Crystal record: Li2AgCl3 (C2/m)

This crystal was built from Li2AgF3 (P-3m1) by relaxing it anew from a structure of space group C2/m, then replacing F by Cl.

The geometry is from PBE (VASP, 520 eV cutoff) under symmetry constraints. Single-point runs followed with the hybrid HSE06@PBE (GPAW). Values from the machine-learned potential SevenNet-0+D3(BJ) follow a separate relaxation.

Computing times, on virtual CPUs of a shared server
Method | k-points | One run
PBE (VASP) | 5×5×4 | not given
HSE06@PBE (GPAW) | 3×3×3 | 2.5 min on 4 CPUs
SevenNet-0+D3(BJ) | n/a | under 1 s on 1 CPU
One run is the wall time to compute the 12-atom cell from scratch, at fixed geometry with those k-points, plus any analysis of its bands, orbitals and charges, which differs between methods.

The HSE06@PBE k-mesh misses a band edge, which was reached by a step of 0.10 eV along the PBE bands.

The crystal is monoclinic (C2/m). Its primitive cell in fractional coordinates:
a, b, c = 6.534, 6.534, 6.554 Å; α, β, γ = 99.7°, 99.7°, 119.91°
Li 0 0 0
Li 0.1661 0.8339 0.5
Li 0.5 0.5 0.5
Li 0.8339 0.1661 0.5
Cl 0.5914 0.9108 0.7296
Cl 0.7689 0.7689 0.2557
Cl 0.0892 0.4086 0.2704
Cl 0.9108 0.5914 0.7296
Cl 0.2311 0.2311 0.7443
Cl 0.4086 0.0892 0.2704
Ag 0.331 0.669 0
Ag 0.669 0.331 0

Li has 6 Cl at 2.56 to 2.75 Å; Ag has 6 Cl at 2.75 to 2.79 Å.

Property | Method and value
Band gap (eV) | PBE gives 2.98, HSE06@PBE gives 4.52
Formation energy (eV/atom) | PBE gives −1.357, SevenNet-0+D3(BJ) gives −1.498
Volume per atom (Å³) | PBE gives 19.04, SevenNet-0+D3(BJ) gives 17.95
Bulk modulus (GPa) | SevenNet-0+D3(BJ) gives 45
Harmonic-mean electron mass (m_e) | PBE gives 0.451

In PBE the gap is indirect; the valence edge is mainly Ag d and Cl p; the conduction edge is mainly Ag s and Cl s.

At 0 K, SevenNet-0+D3(BJ) finds no imaginary vibration at the zone centre.